Relaxed structures: In2Ga2P3As

Films of In2Ga2P3As with (010) faces were cut to different thicknesses. Each has the bulk's composition, and bare surfaces. Indices refer to the conventional cell of the ordered crystal (Cm). On the hexagonal axes of the simpler crystal in which P and As aren't told apart, (010) is of the type {11-20}. The in-plane lattice was held at the bulk's, and all atoms relaxed.

In2Ga2P3As (Cm), relaxed in HSE06:
{"group": "Cm", "cell": {"a": 15.071, "b": 4.047, "c": 7.008, "beta": 117.7}, "sites": [["As", "2a", 0.1938, 0, 0.8614], ["Ga", "2a", 0.2508, 0, 0.5783], ["Ga", "2a", 0.2532, 0.5, 0.0926], ["In", "2a", 0.0011, 0.5, 0.1669], ["In", "2a", 0.4973, 0.5, 0.6648], ["P", "2a", 0.1942, 0.5, 0.3601], ["P", "2a", 0.4284, 0, 0.7621], ["P", "2a", 0.4311, 0.5, 0.2638]]}

In2Ga2P3As (Cm), relaxed in r2SCAN+D3(BJ):
{"group": "Cm", "cell": {"a": 15.007, "b": 4.022, "c": 6.964, "beta": 117.64}, "sites": [["As", "2a", 0.306, 0.5, 0.1384], ["Ga", "2a", 0.2467, 0, 0.9074], ["Ga", "2a", 0.2492, 0.5, 0.4217], ["In", "2a", 0.0023, 0, 0.3348], ["In", "2a", 0.4984, 0, 0.8328], ["P", "2a", 0.0695, 0, 0.7369], ["P", "2a", 0.0723, 0.5, 0.2385], ["P", "2a", 0.3055, 0, 0.6396]]}

The (010) surface of In2Ga2P3As (Cm), 4.0 Å film, relaxed in HSE06:
16
Lattice="13.3446 -0.0029 0 -0.0028 7.0108 0 0 0 15.0141" pbc="T T F"
As 4.181 1.117 6.23
P 1.019 5.905 6.247
P 7.777 5.91 6.22
P 10.87 1.095 6.539
In 6.592 0.883 7.142
Ga 3.166 6.106 7.081
Ga 9.847 6.14 7.218
In 13.251 0.875 7.257
Ga 3.176 2.636 7.796
In 6.577 4.382 7.757
Ga 9.84 2.599 7.933
In 13.263 4.387 7.872
P 4.196 4.602 8.476
P 1.106 2.406 8.795
P 7.693 2.398 8.767
As 10.852 4.621 8.784

The (010) surface of In2Ga2P3As (Cm), 4.0 Å film, relaxed in PBEsol:
16
Lattice="13.2964 -0.001 0 -0.0018 6.9759 0 0 0 15.0141" pbc="T T F"
As 4.165 1.102 6.223
P 1.023 5.89 6.229
P 7.752 5.896 6.205
P 10.831 1.08 6.526
Ga 3.155 6.065 7.093
In 6.565 0.887 7.167
Ga 9.809 6.101 7.226
In 13.202 0.878 7.277
In 6.553 4.366 7.737
Ga 3.162 2.614 7.788
In 13.212 4.375 7.847
Ga 9.804 2.577 7.922
P 4.182 4.569 8.488
P 1.105 2.409 8.809
P 7.672 2.401 8.785
As 10.812 4.589 8.791

The (010) surface of In2Ga2P3As (Cm), 4.0 Å film, relaxed in r2SCAN:
16
Lattice="13.3508 -0.0015 0 -0.002 7.0014 0 0 0 15.0141" pbc="T T F"
As 4.178 1.114 6.247
P 1.028 5.9 6.241
P 7.786 5.906 6.215
P 10.872 1.093 6.55
In 6.595 0.884 7.149
Ga 3.166 6.095 7.08
Ga 9.849 6.131 7.213
In 13.259 0.876 7.262
Ga 3.175 2.631 7.801
In 6.582 4.377 7.753
Ga 9.842 2.593 7.935
In 13.269 4.384 7.865
P 4.196 4.594 8.464
P 1.112 2.406 8.799
P 7.705 2.398 8.773
As 10.853 4.614 8.768

The (010) surface of In2Ga2P3As (Cm), 6.0 Å film, relaxed in HSE06:
24
Lattice="13.3446 -0.0029 0 -0.0028 7.0108 0 0 0 17.0282" pbc="T T F"
P 7.655 5.695 6.249
As 4.064 1.351 6.301
P 1.011 5.673 6.252
P 10.768 1.254 6.408
In 13.204 0.805 6.782
In 6.562 0.86 6.763
Ga 3.157 6.196 6.921
Ga 9.806 6.207 6.895
Ga 10.114 2.213 8.514
P 1.007 2.307 8.514
Ga 3.432 2.338 8.514
P 7.698 2.329 8.514
As 10.859 4.647 8.514
In 0.203 4.724 8.514
P 4.174 4.708 8.514
In 6.826 4.745 8.514
Ga 3.157 6.196 10.107
Ga 9.806 6.207 10.133
In 13.204 0.805 10.246
In 6.562 0.86 10.265
P 10.768 1.254 10.62
As 4.064 1.351 10.728
P 1.011 5.673 10.776
P 7.655 5.695 10.779

The (010) surface of In2Ga2P3As (Cm), 6.0 Å film, relaxed in PBEsol:
24
Lattice="13.2964 -0.001 0 -0.0018 6.9759 0 0 0 17.0282" pbc="T T F"
P 1.015 5.637 6.246
P 7.627 5.661 6.244
As 4.041 1.352 6.299
P 10.722 1.251 6.404
In 13.153 0.796 6.803
In 6.534 0.855 6.783
Ga 3.145 6.172 6.943
Ga 9.765 6.18 6.917
Ga 10.085 2.185 8.514
P 1.015 2.306 8.514
Ga 3.426 2.319 8.514
P 7.684 2.331 8.514
As 10.825 4.613 8.514
In 0.207 4.72 8.514
P 4.164 4.677 8.514
In 6.801 4.741 8.514
Ga 3.145 6.172 10.085
Ga 9.765 6.18 10.111
In 13.153 0.796 10.225
In 6.534 0.855 10.245
P 10.722 1.251 10.624
As 4.041 1.352 10.729
P 1.015 5.637 10.782
P 7.627 5.661 10.784

The (010) surface of In2Ga2P3As (Cm), 6.0 Å film, relaxed in r2SCAN:
24
Lattice="13.3508 -0.0015 0 -0.002 7.0014 0 0 0 17.0282" pbc="T T F"
P 1.021 5.667 6.25
P 7.667 5.689 6.247
As 4.061 1.344 6.306
P 10.767 1.249 6.412
In 13.21 0.809 6.78
In 6.564 0.863 6.761
Ga 3.158 6.187 6.927
Ga 9.81 6.198 6.901
Ga 10.116 2.21 8.514
P 1.014 2.309 8.514
Ga 3.43 2.335 8.514
P 7.708 2.33 8.514
As 10.863 4.638 8.514
In 0.2 4.723 8.514
P 4.174 4.7 8.514
In 6.827 4.743 8.514
Ga 3.158 6.187 10.102
Ga 9.81 6.198 10.128
In 13.21 0.809 10.248
In 6.564 0.863 10.267
P 10.767 1.249 10.616
As 4.061 1.344 10.722
P 1.021 5.667 10.778
P 7.667 5.689 10.781

The (010) surface of In2Ga2P3As (Cm), 8.1 Å film, relaxed in HSE06:
32
Lattice="13.3446 -0.0029 0 -0.0028 7.0108 0 0 0 19.0423" pbc="T T F"
P 0.998 5.73 6.208
P 7.653 5.738 6.194
As 4.058 1.29 6.299
P 10.76 1.232 6.478
In 6.536 0.842 6.87
In 13.181 0.8 6.913
Ga 3.117 6.183 7.008
Ga 9.761 6.214 6.994
In 6.762 4.701 8.346
Ga 3.388 2.364 8.419
In 0.127 4.697 8.358
P 0.991 2.329 8.545
P 7.677 2.333 8.54
Ga 10.073 2.269 8.492
P 4.153 4.677 8.512
As 10.826 4.666 8.551
As 4.155 1.162 10.491
P 10.827 1.17 10.53
P 1.004 5.839 10.502
P 7.662 5.833 10.498
Ga 3.399 5.776 10.55
Ga 10.059 5.868 10.624
In 0.091 1.197 10.696
In 6.801 1.191 10.684
Ga 3.09 2.71 12.048
Ga 9.79 2.677 12.035
In 6.507 4.307 12.129
In 13.207 4.346 12.173
P 4.086 4.739 12.564
As 10.729 4.794 12.743
P 0.983 2.234 12.848
P 7.672 2.223 12.834

The (010) surface of In2Ga2P3As (Cm), 8.1 Å film, relaxed in PBEsol:
32
Lattice="13.2964 -0.001 0 -0.0018 6.9759 0 0 0 19.0423" pbc="T T F"
P 1 5.696 6.204
P 7.625 5.706 6.191
As 4.037 1.288 6.312
P 10.717 1.232 6.489
In 6.507 0.832 6.904
In 13.131 0.787 6.948
Ga 3.101 6.156 7.032
Ga 9.716 6.189 7.017
In 6.737 4.689 8.349
Ga 3.381 2.347 8.433
In 0.129 4.685 8.36
Ga 10.042 2.25 8.508
P 4.141 4.646 8.513
P 0.997 2.325 8.556
P 7.659 2.331 8.551
As 10.789 4.637 8.55
As 4.142 1.15 10.492
P 10.79 1.158 10.529
Ga 3.393 5.739 10.534
P 1.01 5.819 10.491
P 7.644 5.813 10.486
Ga 10.028 5.835 10.609
In 0.089 1.202 10.693
In 6.778 1.197 10.682
Ga 3.068 2.702 12.025
Ga 9.75 2.668 12.01
In 6.482 4.276 12.094
In 13.155 4.319 12.138
P 4.068 4.72 12.553
As 10.684 4.776 12.731
P 7.649 2.208 12.838
P 0.978 2.219 12.852

The (010) surface of In2Ga2P3As (Cm), 8.1 Å film, relaxed in r2SCAN:
32
Lattice="13.3508 -0.0015 0 -0.002 7.0014 0 0 0 19.0423" pbc="T T F"
P 1.009 5.721 6.204
P 7.666 5.731 6.191
As 4.056 1.286 6.315
P 10.761 1.229 6.491
In 6.54 0.843 6.871
In 13.189 0.801 6.914
Ga 3.118 6.172 7.009
Ga 9.764 6.204 6.996
In 6.762 4.699 8.345
Ga 3.387 2.362 8.428
In 0.125 4.695 8.356
P 0.997 2.329 8.546
P 7.686 2.333 8.542
Ga 10.074 2.268 8.499
P 4.151 4.67 8.509
As 10.83 4.66 8.545
As 4.155 1.16 10.497
P 10.828 1.168 10.534
P 1.01 5.834 10.5
Ga 3.398 5.769 10.543
P 7.671 5.829 10.496
Ga 10.061 5.862 10.614
In 0.088 1.199 10.698
In 6.801 1.194 10.687
Ga 3.089 2.704 12.046
Ga 9.794 2.67 12.033
In 6.513 4.302 12.128
In 13.214 4.343 12.171
P 4.085 4.73 12.552
As 10.73 4.786 12.727
P 7.685 2.22 12.839
P 0.992 2.231 12.851

The (010) surface of In2Ga2P3As (Cm), 10.1 Å film, relaxed in HSE06:
40
Lattice="13.3446 -0.0029 0 -0.0028 7.0108 0 0 0 21.0564" pbc="T T F"
P 0.995 5.7 6.222
P 7.625 5.714 6.208
As 4.035 1.304 6.325
P 10.739 1.226 6.476
In 6.519 0.835 6.82
In 13.164 0.779 6.849
Ga 3.099 6.193 7.027
Ga 9.738 6.207 6.975
In 0.118 4.704 8.397
In 6.747 4.716 8.396
P 0.982 2.336 8.453
Ga 10.065 2.254 8.509
Ga 3.376 2.37 8.457
P 7.677 2.353 8.455
As 10.817 4.646 8.517
P 4.141 4.683 8.541
In 0.061 1.186 10.528
As 4.133 1.21 10.528
In 6.772 1.204 10.528
P 10.81 1.166 10.528
P 0.987 5.821 10.528
Ga 3.377 5.822 10.528
P 7.637 5.83 10.528
Ga 10.029 5.884 10.528
Ga 10.065 2.254 12.548
As 10.817 4.646 12.539
P 4.141 4.683 12.516
P 0.982 2.336 12.603
Ga 3.376 2.37 12.599
P 7.677 2.353 12.602
In 0.118 4.704 12.659
In 6.747 4.716 12.661
Ga 3.099 6.193 14.03
Ga 9.738 6.207 14.081
In 6.519 0.835 14.236
In 13.164 0.779 14.208
P 10.739 1.226 14.58
As 4.035 1.304 14.732
P 0.995 5.7 14.835
P 7.625 5.714 14.848

The (010) surface of In2Ga2P3As (Cm), 10.1 Å film, relaxed in PBEsol:
40
Lattice="13.2964 -0.001 0 -0.0018 6.9759 0 0 0 21.0564" pbc="T T F"
P 0.998 5.661 6.225
P 7.596 5.679 6.212
As 4.011 1.302 6.339
P 10.695 1.224 6.489
In 6.488 0.824 6.856
In 13.112 0.763 6.885
Ga 9.691 6.184 7.007
Ga 3.082 6.169 7.061
In 0.118 4.691 8.407
In 6.72 4.704 8.406
Ga 10.034 2.236 8.524
P 0.987 2.331 8.461
Ga 3.368 2.355 8.47
P 7.66 2.351 8.462
As 10.779 4.618 8.525
P 4.128 4.655 8.552
In 0.061 1.186 10.528
As 4.121 1.203 10.528
In 6.751 1.206 10.528
P 10.774 1.156 10.528
P 0.993 5.797 10.528
Ga 3.371 5.794 10.528
P 7.618 5.807 10.528
Ga 9.998 5.854 10.528
Ga 10.034 2.236 12.533
As 10.779 4.618 12.531
P 4.128 4.655 12.504
P 0.987 2.331 12.595
Ga 3.368 2.355 12.586
P 7.66 2.351 12.594
In 0.118 4.691 12.649
In 6.72 4.704 12.65
Ga 3.082 6.169 13.995
Ga 9.691 6.184 14.05
In 6.488 0.824 14.2
In 13.112 0.763 14.172
P 10.695 1.224 14.567
As 4.011 1.302 14.718
P 0.998 5.661 14.831
P 7.596 5.679 14.844

The (010) surface of In2Ga2P3As (Cm), 10.1 Å film, relaxed in r2SCAN:
40
Lattice="13.3508 -0.0015 0 -0.002 7.0014 0 0 0 21.0564" pbc="T T F"
P 1.006 5.69 6.22
P 7.639 5.706 6.207
As 4.033 1.298 6.338
P 10.741 1.221 6.487
In 6.523 0.835 6.82
In 13.172 0.779 6.849
Ga 3.1 6.183 7.033
Ga 9.741 6.198 6.983
In 0.116 4.701 8.397
In 6.747 4.713 8.396
P 0.989 2.336 8.454
Ga 10.068 2.252 8.514
Ga 3.375 2.368 8.464
P 7.687 2.353 8.455
As 10.82 4.64 8.519
P 4.139 4.677 8.543
In 0.057 1.188 10.528
As 4.132 1.21 10.528
In 6.772 1.206 10.528
P 10.81 1.165 10.528
P 0.993 5.816 10.528
Ga 3.376 5.817 10.528
P 7.646 5.824 10.528
Ga 10.032 5.876 10.528
Ga 10.068 2.252 12.542
As 10.82 4.64 12.537
P 4.139 4.677 12.513
P 0.989 2.336 12.602
Ga 3.375 2.368 12.593
P 7.687 2.353 12.602
In 0.116 4.701 12.659
In 6.747 4.713 12.661
Ga 3.1 6.183 14.024
Ga 9.741 6.198 14.074
In 6.523 0.835 14.236
In 13.172 0.779 14.207
P 10.741 1.221 14.569
As 4.033 1.298 14.719
P 1.006 5.69 14.837
P 7.639 5.706 14.849

The (010) surface of In2Ga2P3As (Cm), 10.1 Å film, relaxed in r2SCAN+D3(BJ):
40
Lattice="13.2908 0.0008 0 -0.0008 6.9694 0 0 0 21.0564" pbc="T T F"
P 1.001 5.653 6.22
P 7.602 5.67 6.208
As 4.01 1.304 6.342
P 10.689 1.226 6.49
In 6.494 0.832 6.823
In 13.114 0.777 6.852
Ga 3.088 6.157 7.037
Ga 9.697 6.171 6.986
In 0.117 4.68 8.403
In 6.718 4.692 8.401
Ga 10.025 2.245 8.52
P 0.986 2.322 8.46
P 7.654 2.34 8.461
Ga 3.363 2.36 8.47
As 10.773 4.623 8.526
P 4.122 4.659 8.55
In 0.056 1.182 10.528
As 4.115 1.207 10.528
In 6.742 1.201 10.528
P 10.763 1.162 10.528
P 0.991 5.787 10.528
Ga 3.365 5.793 10.528
P 7.614 5.796 10.528
Ga 9.989 5.852 10.528
Ga 10.025 2.245 12.536
As 10.773 4.623 12.53
P 4.122 4.659 12.506
P 0.986 2.322 12.596
P 7.654 2.34 12.596
Ga 3.363 2.36 12.586
In 0.117 4.68 12.654
In 6.718 4.692 12.655
Ga 3.088 6.157 14.02
Ga 9.697 6.171 14.07
In 6.494 0.832 14.233
In 13.114 0.777 14.205
P 10.689 1.226 14.567
As 4.01 1.304 14.715
P 1.001 5.653 14.836
P 7.602 5.67 14.848
